Relaxed structures: Ca2NiAgC

One point defect at a time was put into Ca2NiAgC: Ca vacancy; C-on-Ni antisite; Ag vacancy. The perfect cell has 30 atoms. Its lattice was held, and the atoms relaxed.

Ca2NiAgC (P4/mmm), relaxed in r2SCAN:
{"group": "P4/mmm", "cell": {"a": 5.155, "c": 3.592}, "sites": [["Ag", "1c", 0.5, 0.5, 0], ["C", "1b", 0, 0, 0.5], ["Ca", "2e", 0, 0.5, 0.5], ["Ni", "1a", 0, 0, 0]]}

Ca2NiAgC (P4/mmm), relaxed in PBEsol:
{"group": "P4/mmm", "cell": {"a": 5.094, "c": 3.586}, "sites": [["Ag", "1c", 0.5, 0.5, 0], ["C", "1b", 0, 0, 0.5], ["Ca", "2e", 0, 0.5, 0.5], ["Ni", "1a", 0, 0, 0]]}

A neutral Ca vacancy in Ca2NiAgC (P4/mmm), 30-atom cell, relaxed in r2SCAN:
{"group": "Fmmm", "cell": {"a": 10.311, "b": 10.311, "c": 21.553}, "sites": [["Ag", "8c", 0, 0.25, 0.25], ["Ag", "16m", 0, 0.1683, 0.0655], ["C", "8g", 0.2415, 0, 0], ["C", "16n", 0.2482, 0, 0.1665], ["Ca", "4b", 0, 0, 0.5], ["Ca", "8e", 0.25, 0.25, 0], ["Ca", "8i", 0, 0, 0.1757], ["Ca", "8i", 0, 0, 0.341], ["Ca", "16j", 0.25, 0.25, 0.1636], ["Ni", "8d", 0.25, 0, 0.25], ["Ni", "16n", 0.238, 0, 0.0829]]}

A neutral Ca vacancy in Ca2NiAgC (P4/mmm), 30-atom cell, relaxed in PBEsol:
{"group": "Fmmm", "cell": {"a": 10.188, "b": 10.188, "c": 21.514}, "sites": [["Ag", "8c", 0, 0.25, 0.25], ["Ag", "16m", 0, 0.1578, 0.0649], ["C", "8g", 0.239, 0, 0], ["C", "16n", 0.2482, 0, 0.1665], ["Ca", "4b", 0, 0, 0.5], ["Ca", "8e", 0.25, 0.25, 0], ["Ca", "8i", 0, 0, 0.1775], ["Ca", "8i", 0, 0, 0.3411], ["Ca", "16j", 0.25, 0.25, 0.1633], ["Ni", "8d", 0.25, 0, 0.25], ["Ni", "16n", 0.2355, 0, 0.083]]}

A neutral C-on-Ni antisite in Ca2NiAgC (P4/mmm), 30-atom cell, relaxed in r2SCAN:
{"group": "I4/mmm", "cell": {"a": 7.291, "c": 21.553}, "sites": [["Ag", "4c", 0, 0.5, 0], ["Ag", "8g", 0, 0.5, 0.1663], ["C", "2a", 0, 0, 0], ["C", "4e", 0, 0, 0.0631], ["C", "4e", 0, 0, 0.2415], ["C", "4e", 0, 0, 0.4133], ["Ca", "8f", 0.25, 0.25, 0.25], ["Ca", "16m", 0.2473, 0.2473, 0.4156], ["Ni", "2b", 0, 0, 0.5], ["Ni", "4e", 0, 0, 0.1572], ["Ni", "4e", 0, 0, 0.3279]]}

A neutral C-on-Ni antisite in Ca2NiAgC (P4/mmm), 30-atom cell, relaxed in PBEsol:
{"group": "I4/mmm", "cell": {"a": 7.204, "c": 21.514}, "sites": [["Ag", "4c", 0, 0.5, 0], ["Ag", "8g", 0, 0.5, 0.1661], ["C", "2a", 0, 0, 0], ["C", "4e", 0, 0, 0.0635], ["C", "4e", 0, 0, 0.241], ["C", "4e", 0, 0, 0.4132], ["Ca", "8f", 0.25, 0.25, 0.25], ["Ca", "16m", 0.2475, 0.2475, 0.4159], ["Ni", "2b", 0, 0, 0.5], ["Ni", "4e", 0, 0, 0.1564], ["Ni", "4e", 0, 0, 0.3277]]}

A neutral Ag vacancy in Ca2NiAgC (P4/mmm), 30-atom cell, relaxed in r2SCAN:
{"group": "I4/mmm", "cell": {"a": 7.291, "c": 21.553}, "sites": [["Ag", "2b", 0, 0, 0.5], ["Ag", "4e", 0, 0, 0.1686], ["Ag", "4e", 0, 0, 0.3332], ["C", "4d", 0, 0.5, 0.25], ["C", "8g", 0, 0.5, 0.083], ["Ca", "8f", 0.25, 0.25, 0.25], ["Ca", "16m", 0.2491, 0.2491, 0.0832], ["Ni", "4c", 0, 0.5, 0], ["Ni", "8g", 0, 0.5, 0.1666]]}

A neutral Ag vacancy in Ca2NiAgC (P4/mmm), 30-atom cell, relaxed in PBEsol:
{"group": "I4/mmm", "cell": {"a": 7.204, "c": 21.514}, "sites": [["Ag", "2b", 0, 0, 0.5], ["Ag", "4e", 0, 0, 0.1688], ["Ag", "4e", 0, 0, 0.333], ["C", "4d", 0, 0.5, 0.25], ["C", "8g", 0, 0.5, 0.083], ["Ca", "8f", 0.25, 0.25, 0.25], ["Ca", "16m", 0.2494, 0.2494, 0.0833], ["Ni", "4c", 0, 0.5, 0], ["Ni", "8g", 0, 0.5, 0.1666]]}
